Relaxed structures: Co2B

In Co2B, every Co atom was replaced by Pd or Pt. Each began in the structure of Co2B, and the atoms and the lattice relaxed within its symmetry.

Co2B (I4/mcm), spin-polarized, relaxed in MS-B86bl (VASP):
{"group": "I4/mcm", "cell": {"a": 4.91, "c": 4.284}, "sites": [["B", "4a", 0, 0, 0.25], ["Co", "8h", 0.1694, 0.3306, 0.5]]}

Co2B (I4/mcm), spin-polarized, relaxed in BLYP (SIESTA):
{"group": "I4/mcm", "cell": {"a": 5.02, "c": 4.349}, "sites": [["B", "4a", 0, 0, 0.25], ["Co", "8h", 0.1693, 0.3307, 0.5]]}

Pd2B (I4/mcm), unstable to distortion according to a learned potential, relaxed in MS-B86bl (VASP):
{"group": "I4/mcm", "cell": {"a": 5.373, "c": 4.837}, "sites": [["B", "4a", 0, 0, 0.25], ["Pd", "8h", 0.1761, 0.3239, 0.5]]}

Pd2B (I4/mcm), unstable to distortion according to a learned potential, relaxed in BLYP (SIESTA):
{"group": "I4/mcm", "cell": {"a": 5.489, "c": 5.063}, "sites": [["B", "4a", 0, 0, 0.25], ["Pd", "8h", 0.1801, 0.3199, 0.5]]}

Pt2B (P4/mmm), unstable to distortion according to a learned potential, relaxed in r2SCAN (our DFT code):
{"group": "P4/mmm", "cell": {"a": 3.799, "c": 2.692}, "sites": [["B", "1b", 0, 0, 0.5], ["Pt", "2f", 0, 0.5, 0]]}

Pt2B (P4/mmm), unstable to distortion according to a learned potential, relaxed in PBEsol (our DFT code):
{"group": "P4/mmm", "cell": {"a": 3.784, "c": 2.679}, "sites": [["B", "1b", 0, 0, 0.5], ["Pt", "2f", 0, 0.5, 0]]}

Pt2B (P4/mmm), unstable to distortion according to a learned potential, relaxed in MS-B86bl (VASP):
{"group": "P4/mmm", "cell": {"a": 3.781, "c": 2.677}, "sites": [["B", "1b", 0, 0, 0.5], ["Pt", "2f", 0, 0.5, 0]]}

Pt2B (P4/mmm), unstable to distortion according to a learned potential, relaxed in HSE06 (our DFT code):
{"group": "P4/mmm", "cell": {"a": 3.787, "c": 2.681}, "sites": [["B", "1b", 0, 0, 0.5], ["Pt", "2f", 0, 0.5, 0]]}

Pt2B (P4/mmm), unstable to distortion according to a learned potential, relaxed in BLYP (SIESTA):
{"group": "P4/mmm", "cell": {"a": 3.885, "c": 2.758}, "sites": [["B", "1b", 0, 0, 0.5], ["Pt", "2f", 0, 0.5, 0]]}

Pd2B (I4/mcm), held on the lattice of Co2B, relaxed in r2SCAN (our DFT code):
{"group": "I4/mcm", "cell": {"a": 4.923, "c": 4.258}, "sites": [["B", "4a", 0, 0, 0.25], ["Pd", "8h", 0.1692, 0.3308, 0.5]]}

Pd2B (I4/mcm), held on the lattice of Co2B, relaxed in PBEsol (our DFT code):
{"group": "I4/mcm", "cell": {"a": 4.901, "c": 4.188}, "sites": [["B", "4a", 0, 0, 0.25], ["Pd", "8h", 0.1685, 0.3315, 0.5]]}

Pd2B (I4/mcm), held on the lattice of Co2B, relaxed in MS-B86bl (VASP):
{"group": "I4/mcm", "cell": {"a": 4.91, "c": 4.284}, "sites": [["B", "4a", 0, 0, 0.25], ["Pd", "8h", 0.1697, 0.3303, 0.5]]}

Pd2B (I4/mcm), held on the lattice of Co2B, relaxed in HSE06 (our DFT code):
{"group": "I4/mcm", "cell": {"a": 4.908, "c": 4.319}, "sites": [["B", "4a", 0, 0, 0.25], ["Pd", "8h", 0.1703, 0.3297, 0.5]]}

Pd2B (I4/mcm), held on the lattice of Co2B, relaxed in BLYP (SIESTA):
{"group": "I4/mcm", "cell": {"a": 5.019, "c": 4.35}, "sites": [["B", "4a", 0, 0, 0.25], ["Pd", "8h", 0.1696, 0.3304, 0.5]]}
